Relaxed structures: Y6NbSe12

Biaxial strain was applied to Y6NbSe12 in the (0001) plane. Positive strain is tensile. Indices refer to the conventional cell of the ordered crystal (R-3). The atoms and the rest of the lattice relaxed, so that the only stress is the imposed one.

Y6NbSe12 (R-3), -3% biaxial strain in the (0001) plane, relaxed in r2SCAN (VASP):
{"group": "R-3", "cell": {"a": 11.903, "c": 12.099}, "sites": [["Nb", "3a", 0, 0, 0], ["Se", "18f", 0.0327, 0.8175, 0.3994], ["Se", "18f", 0.0586, 0.8613, 0.877], ["Y", "18f", 0.0503, 0.7734, 0.6386]]}

Y6NbSe12 (R-3), -3% biaxial strain in the (0001) plane, relaxed in PBEsol (ABINIT):
{"group": "R-3", "cell": {"a": 11.744, "c": 11.905}, "sites": [["Nb", "3a", 0, 0, 0], ["Se", "18f", 0.0331, 0.8201, 0.3984], ["Se", "18f", 0.0636, 0.8657, 0.8737], ["Y", "18f", 0.0513, 0.7704, 0.6365]]}
